Tetragonal ScB4N5 from first principles

This crystal was built from AlB4N5 (I-4; itself made from BN by substitution) by replacing Al by Sc.

Structure relaxed by PBEsol in the program VASP. Relaxed separately: the hybrid HSE06 (VASP), the machine-learned potential SevenNet-l3i5 and r2SCAN (VASP).

Computing times, on virtual CPUs of a shared Intel Xeon server
Method | k-points | One run
PBEsol (VASP) | 8×8×8 | 2.3 min on 1 CPU
r2SCAN (VASP) | 8×8×8 | 3.8 min on 1 CPU
MS-PBEl (VASP) | 8×8×8 | 3.6 min on 1 CPU
HSE06 (VASP) | 4×4×4 | 6.1 min on 16 CPUs
RPA@r2SCAN (VASP) | n/a | 47 min on 8 CPUs
SevenNet-l3i5 | n/a | 2 s on 1 CPU
One run is the wall time to compute the 10-atom cell from scratch, at fixed geometry with those k-points, plus any analysis of its bands, orbitals and charges, which differs between methods. Semilocal runs correct the energies, forces and stresses of HSE06 (VASP) for a coarse k-mesh, and a single run's time leaves them out. The RPA's time for a cell covers about twenty starts of its program, on the primitive cell and several k-meshes, which count as one run.

The HSE06 k-mesh is coarse, which can put its gap about 0.1 eV off.

Property | Method and value
Band gap (eV) | PBEsol gives 3.37, HSE06 gives 4.85, r2SCAN gives 3.94
Formation energy (eV/atom) | PBEsol gives −1.100, HSE06 gives −1.041, SevenNet-l3i5 gives −1.034, r2SCAN gives −1.084
Volume per atom (Å³) | PBEsol gives 7.12, HSE06 gives 7.10, SevenNet-l3i5 gives 7.04, r2SCAN gives 7.19
Mean static permittivity | PBEsol gives 12.6
Bulk modulus (GPa) | PBEsol gives 300, SevenNet-l3i5 gives 262, r2SCAN gives 301
Harmonic-mean electron mass (m_e) | HSE06 gives 1.819

In PBEsol the gap is indirect; the valence edge is mainly N p; the conduction edge is mainly Sc d. The tight-binding model GFN1-xTB has no result, as it failed a test of convergence.

At 0 K, PBEsol finds no imaginary vibration at the zone centre. The RPA's numerical error is about 5 meV per atom in a crystal with a clear gap and 15 in one without, or at times three times that, so it doesn't resolve smaller differences. In RPA@r2SCAN (VASP), at the PBEsol geometry and so with some strain energy, this crystal's formation energy from the elements is −0.983 eV/atom.

The crystal is tetragonal (I-4). Its primitive cell in POSCAR format:
ScB4N5
1.0
-1.9881 -2.9917 -2.9917
-1.9881 2.9917 2.9917
1.9881 2.9917 -2.9917
B N Sc
4 5 1
Direct
0.9116 0.7023 0.5954
0.2977 0.8931 0.2093
0.6839 0.0884 0.7907
0.1069 0.3161 0.4046
0.3092 0.9538 0.8883
0.75 0.25 0.5
0.0655 0.4209 0.1117
0.5791 0.6908 0.6446
0.0462 0.9345 0.3554
0.5 0.5 0

Sc has 4 N at 2.01 Å; B has 4 N at 1.56 to 1.65 Å.